Sn2Zr2O3Te3 (P-4m2)

This crystal was derived from Pb2Zr2O3S3 (P-4m2; itself made from PbTiO3 by substitution) by replacing S by Te, then replacing Pb by Sn.

The geometry is from rev-vdW-DF2 (VASP, 520 eV cutoff) under symmetry constraints.

Computing times, on virtual CPUs of a shared server
Method | k-points | One run
rev-vdW-DF2 (VASP) | 8×8×3 | 2.5 min on 6 CPUs
r2SCAN (VASP) | 8×8×3 | 5 min on 6 CPUs
One run is the wall time to compute the 10-atom cell from scratch, at fixed geometry with those k-points, plus any analysis of its bands, orbitals and charges, which differs between methods.

A machine-learned potential finds that this structure, once disturbed, distorts and gains at least 76 meV per atom. The density of states is a broadened average over interpolated bands, and can be 20% or more from the value at the Fermi level itself. The orbitals' densities at the program's own Fermi level add up to more than the rev-vdW-DF2 density of states. Two such values in three are over 10% too low, and some by half.

The crystal is tetragonal (P-4m2). Its primitive cell in extended XYZ format, in Å:
10
Lattice="4.1833 0 0 0 4.1833 0 0 0 14.0943" pbc="T T T"
O 0 2.092 5.292
O 2.092 0 8.803
O 2.092 2.092 7.047
Te 2.092 0 3.129
Te 2.092 2.092 0
Te 0 2.092 10.965
Zr 2.092 2.092 5.01
Zr 2.092 2.092 9.084
Sn 0 0 0
Sn 0 0 7.047

Formation energy (eV/atom): rev-vdW-DF2 gives −1.351
Volume per atom (Å³): rev-vdW-DF2 gives 24.67
Density of states at E_F (states/eV per atom): rev-vdW-DF2 gives 0.35

It has no band gap in rev-vdW-DF2, and the states at the Fermi level are mainly Te p, Zr d and Sn p. With 11×11×4 k-points in place of 8×8×3, rev-vdW-DF2 gives a density of states at E_F of 0.38 states/eV per atom.